Relaxed structures: InGaAl2O6

One point defect at a time was put into InGaAl2O6: O vacancy (next to 2 Al, 1 Ga and 1 In); Al vacancy (6-fold site). The perfect cell has 30 atoms. Its lattice was held, and the atoms relaxed.

A neutral O vacancy (next to 2 Al, 1 Ga and 1 In) in InGaAl2O6 (Cm), 30-atom cell, relaxed in PBE (VASP):
29
Lattice="-1.384 3.0949 5.7848 -4.8602 1.5475 -5.8103 -6.2442 -4.6424 -0.0255" pbc="T T T"
O -5.45 -0.062 -4.297
In -9.302 -1.541 -4.03
O -9.625 0 -2.378
O -3.363 1.543 -2.344
Al -7.752 -3.25 -1.705
Al -7.761 0.166 -1.678
O -5.842 0.05 -1.562
O -5.787 3.077 -1.561
Al -4.972 -1.534 -1.295
Al -11.128 -0.024 -1.327
Al -4.856 1.559 -1.258
O -7.905 -1.556 -0.836
O -8.034 1.632 -0.677
O -1.752 -0.063 -0.628
O -4.475 -1.487 0.384
O -10.606 -0.059 0.351
O -4.267 1.546 0.411
Ga -7.692 -1.574 1.101
Ga -1.445 -0.006 1.227
Ga -8.024 1.573 1.242
O -6.683 -3.1 1.413
O -6.882 0.055 1.383
In -4.795 0.023 1.809
In -4.753 3.082 1.806
O -8.936 -1.587 2.608
O -2.724 0.024 2.646
O -4.878 1.554 3.419
Al -2.865 1.536 4.003
O -7.213 -0.03 4.189

A neutral Al vacancy (6-fold site) in InGaAl2O6 (Cm), 30-atom cell, spin-polarized, relaxed in PBE (VASP):
29
Lattice="-1.384 3.0949 5.7848 -4.8602 1.5475 -5.8103 -6.2442 -4.6424 -0.0255" pbc="T T T"
O -5.321 -0.008 -4.401
In -9.528 -1.566 -3.926
O -7.545 -1.235 -3.278
O -3.804 1.573 -2.541
O -9.696 0.038 -2.433
Al -7.691 0.032 -1.891
O -5.827 -0.051 -1.452
O -5.807 3.159 -1.481
Al -4.832 -1.529 -1.238
Al -11.023 -0.035 -1.232
Al -4.979 1.553 -1.233
O -7.929 1.539 -0.741
O -8.295 -1.209 -0.602
O -2.08 -0.307 -0.577
O -4.289 -1.53 0.446
O -10.371 -0.02 0.427
O -4.402 1.556 0.431
O -6.71 -3.097 1.066
Ga -7.777 -1.555 1.149
Ga -7.744 1.575 1.106
Ga -1.465 -0.035 1.172
O -6.859 -0.002 1.644
In -4.718 0.021 1.816
In -4.665 3.109 1.911
O -2.636 0.013 2.644
O -2.681 2.755 2.558
O -4.831 1.503 3.42
Al -2.836 1.514 3.951
O -7.028 -0.023 4.367
